Relaxed structures: InGaSb2

Films of InGaSb2 with (110) faces were cut to different thicknesses. Each has the bulk's composition, and bare surfaces. The in-plane lattice was held at the bulk's, and all atoms relaxed.

InGaSb2 (I-42d), relaxed in HSE06:
{"group": "I-42d", "cell": {"a": 6.351, "c": 12.633}, "sites": [["Ga", "4b", 0, 0, 0.5], ["In", "4a", 0, 0, 0], ["Sb", "8d", 0.2283, 0.75, 0.625]]}

The (110) surface of InGaSb2 (I-42d), 6.7 Å film, relaxed in HSE06:
12
Lattice="7.75 -0.0012 0 -2.5443 7.3205 0 0 0 17.6718" pbc="T T F"
Sb 1.371 4.657 6.245
Sb 6.453 0.761 6.424
In -1.075 3.513 7.027
Ga 1.501 7.162 7.036
Sb 2.339 0.989 8.709
Ga 7.511 0.169 8.836
In 2.342 3.845 8.836
Sb 5.039 4.785 8.963
Ga -1.067 3.551 10.636
In 1.534 7.182 10.645
Sb 6.605 0.974 11.247
Sb 1.256 4.496 11.427

The (110) surface of InGaSb2 (I-42d), 6.7 Å film, relaxed in PBEsol:
12
Lattice="7.7151 0 0 -2.5318 7.2879 0 0 0 17.6718" pbc="T T F"
Sb 1.367 4.635 6.246
Sb 6.43 0.742 6.43
In -1.063 3.484 7.061
Ga 1.498 7.125 7.056
Sb 2.316 0.989 8.699
Ga 7.46 0.181 8.836
In 2.31 3.844 8.836
Sb 5.009 4.776 8.973
Ga -1.055 3.534 10.616
In 1.544 7.149 10.611
Sb 6.593 0.97 11.242
Sb 1.254 4.476 11.426

The (110) surface of InGaSb2 (I-42d), 6.7 Å film, relaxed in r2SCAN:
12
Lattice="7.7492 0.0016 0 -2.5415 7.3206 0 0 0 17.6718" pbc="T T F"
Sb 1.37 4.661 6.24
Sb 6.45 0.756 6.427
In -1.076 3.51 7.033
Ga 1.504 7.159 7.033
Sb 2.337 0.988 8.693
Ga 7.51 0.172 8.836
In 2.338 3.85 8.836
Sb 5.042 4.79 8.979
Ga -1.061 3.552 10.639
In 1.539 7.187 10.639
Sb 6.611 0.982 11.245
Sb 1.255 4.498 11.432

The (110) surface of InGaSb2 (I-42d), 8.9 Å film, relaxed in HSE06:
16
Lattice="7.75 -0.0012 0 -2.5443 7.3205 0 0 0 19.9076" pbc="T T F"
Sb 1.383 4.672 6.197
Sb 6.44 0.774 6.377
In -1 3.489 7.11
Ga 1.554 7.121 7.157
Ga 7.601 0.095 8.689
In 2.472 3.779 8.676
Sb 2.402 0.939 8.824
Sb 5.118 4.748 9.011
Sb 6.39 1.088 10.897
Sb 1.13 4.6 11.084
In 3.744 0.119 11.232
Ga 6.329 3.755 11.219
Ga 2.826 3.46 12.751
In -2.272 7.149 12.797
Sb 5.168 4.434 13.531
Sb 2.656 1.012 13.711

The (110) surface of InGaSb2 (I-42d), 8.9 Å film, relaxed in PBEsol:
16
Lattice="7.7151 0 0 -2.5318 7.2879 0 0 0 19.9076" pbc="T T F"
Sb 1.385 4.654 6.204
Sb 6.407 0.765 6.385
In -0.979 3.464 7.146
Ga 1.553 7.081 7.189
Ga 7.558 0.101 8.69
In 2.456 3.77 8.682
Sb 2.382 0.938 8.831
Sb 5.094 4.736 9.025
Sb 6.36 1.092 10.883
Sb 1.116 4.581 11.076
In 3.722 0.126 11.226
Ga 6.292 3.745 11.217
Ga 2.819 3.437 12.718
In -2.245 7.108 12.761
Sb 5.141 4.409 13.523
Sb 2.651 1.01 13.704

The (110) surface of InGaSb2 (I-42d), 8.9 Å film, relaxed in r2SCAN:
16
Lattice="7.7492 0.0016 0 -2.5415 7.3206 0 0 0 19.9076" pbc="T T F"
Sb 1.388 4.674 6.195
Sb 6.439 0.771 6.379
In -0.999 3.489 7.11
Ga 1.56 7.117 7.152
Ga 7.599 0.101 8.692
In 2.469 3.783 8.683
Sb 2.401 0.937 8.809
Sb 5.119 4.757 9.013
Sb 6.389 1.097 10.895
Sb 1.13 4.597 11.099
In 3.74 0.122 11.225
Ga 6.329 3.762 11.216
Ga 2.83 3.457 12.756
In -2.27 7.149 12.798
Sb 5.168 4.432 13.528
Sb 2.659 1.014 13.713

The (110) surface of InGaSb2 (I-42d), 11.2 Å film, relaxed in HSE06:
20
Lattice="7.75 -0.0012 0 -2.5443 7.3205 0 0 0 22.1434" pbc="T T F"
Sb 1.429 4.632 6.21
Sb 6.483 0.743 6.423
In -0.977 3.473 7.07
Ga 1.576 7.094 7.12
Sb 2.409 0.929 8.747
In 2.474 3.765 8.727
Ga 7.614 0.091 8.764
Sb 5.124 4.741 8.939
Sb 6.44 1.052 10.992
In 3.783 0.065 11.072
Ga 6.377 3.731 11.072
Sb 1.178 4.551 11.151
Sb 5.011 4.583 13.205
In 7.608 0.086 13.416
Sb 2.515 1.079 13.396
Ga 2.471 3.758 13.38
Ga 1.624 7.162 15.024
In -0.998 3.443 15.073
Sb 1.484 4.612 15.721
Sb 6.447 0.789 15.933

The (110) surface of InGaSb2 (I-42d), 11.2 Å film, relaxed in PBEsol:
20
Lattice="7.7151 0 0 -2.5318 7.2879 0 0 0 22.1434" pbc="T T F"
Sb 1.432 4.612 6.219
Sb 6.456 0.73 6.447
In -0.954 3.448 7.108
Ga 1.575 7.053 7.157
In 2.458 3.757 8.734
Ga 7.573 0.099 8.783
Sb 2.39 0.929 8.755
Sb 5.1 4.73 8.949
Sb 6.408 1.055 10.996
In 3.763 0.068 11.072
Ga 6.344 3.719 11.072
Sb 1.167 4.532 11.148
Sb 4.981 4.562 13.194
In 7.564 0.089 13.409
Sb 2.498 1.082 13.389
Ga 2.451 3.746 13.361
In -0.978 3.414 15.035
Ga 1.629 7.129 14.986
Sb 1.489 4.594 15.696
Sb 6.42 0.778 15.925

The (110) surface of InGaSb2 (I-42d), 11.2 Å film, relaxed in r2SCAN:
20
Lattice="7.7492 0.0016 0 -2.5415 7.3206 0 0 0 22.1434" pbc="T T F"
Sb 1.432 4.635 6.204
Sb 6.482 0.74 6.426
In -0.974 3.472 7.071
Ga 1.583 7.089 7.118
Sb 2.41 0.926 8.736
In 2.471 3.768 8.727
Ga 7.615 0.097 8.766
Sb 5.124 4.75 8.941
Sb 6.44 1.061 10.988
In 3.781 0.067 11.072
Ga 6.373 3.737 11.072
Sb 1.173 4.55 11.155
Sb 5.006 4.584 13.202
In 7.605 0.092 13.416
Sb 2.52 1.081 13.407
Ga 2.47 3.757 13.378
Ga 1.634 7.162 15.025
In -0.996 3.442 15.072
Sb 1.491 4.616 15.717
Sb 6.445 0.789 15.94

The (110) surface of InGaSb2 (I-42d), 13.4 Å film, relaxed in HSE06:
24
Lattice="7.75 -0.0012 0 -2.5443 7.3205 0 0 0 24.3792" pbc="T T F"
Sb 1.426 4.631 6.192
Sb 6.494 0.742 6.398
In -0.967 3.465 7.095
Ga 1.597 7.086 7.124
Ga 7.646 0.073 8.72
In 2.499 3.748 8.684
Sb 2.438 0.914 8.768
Sb 5.139 4.729 8.982
Sb 6.452 1.05 10.926
In 3.806 0.06 11.115
Ga 6.389 3.716 11.134
Sb 1.182 4.548 11.091
Ga 2.514 3.717 13.245
In 7.681 0.06 13.264
Sb 5.057 4.548 13.288
Sb 2.577 1.05 13.454
Sb 1.264 4.73 15.397
Sb 6.313 0.914 15.611
Ga 3.771 0.074 15.659
In 6.374 3.748 15.695
In 2.908 3.465 17.284
Ga -2.278 7.086 17.256
Sb 2.619 0.743 17.982
Sb 5.301 4.63 18.188

The (110) surface of InGaSb2 (I-42d), 13.4 Å film, relaxed in PBEsol:
24
Lattice="7.7151 0 0 -2.5318 7.2879 0 0 0 24.3792" pbc="T T F"
Sb 1.424 4.612 6.206
Sb 6.464 0.733 6.424
In -0.948 3.443 7.144
Ga 1.596 7.047 7.166
Ga 7.608 0.079 8.736
In 2.483 3.737 8.692
Sb 2.423 0.911 8.785
Sb 5.114 4.716 9.009
Sb 6.425 1.051 10.927
In 3.791 0.06 11.121
Ga 6.357 3.702 11.147
Sb 1.172 4.527 11.089
Ga 2.5 3.702 13.232
In 7.649 0.06 13.258
Sb 5.029 4.527 13.29
Sb 2.567 1.051 13.453
Sb 1.256 4.716 15.371
Ga 3.751 0.079 15.643
Sb 6.28 0.911 15.594
In 6.341 3.737 15.687
In 2.909 3.443 17.235
Ga -2.261 7.047 17.214
Sb 2.607 0.733 17.955
Sb 5.282 4.612 18.173

The (110) surface of InGaSb2 (I-42d), 13.4 Å film, relaxed in r2SCAN:
24
Lattice="7.7492 0.0016 0 -2.5415 7.3206 0 0 0 24.3792" pbc="T T F"
Sb 1.43 4.634 6.184
Sb 6.493 0.738 6.402
In -0.964 3.464 7.094
Ga 1.603 7.081 7.12
Ga 7.647 0.078 8.723
In 2.497 3.751 8.683
Sb 2.439 0.911 8.754
Sb 5.14 4.737 8.984
Sb 6.453 1.058 10.923
In 3.805 0.063 11.111
Ga 6.387 3.721 11.133
Sb 1.179 4.548 11.095
Ga 2.513 3.72 13.246
In 7.679 0.064 13.268
Sb 5.053 4.549 13.284
Sb 2.578 1.057 13.456
Sb 1.266 4.736 15.395
Sb 6.314 0.912 15.625
Ga 3.773 0.077 15.656
In 6.371 3.752 15.696
In 2.911 3.465 17.285
Ga -2.271 7.081 17.259
Sb 2.619 0.737 17.978
Sb 5.304 4.635 18.195
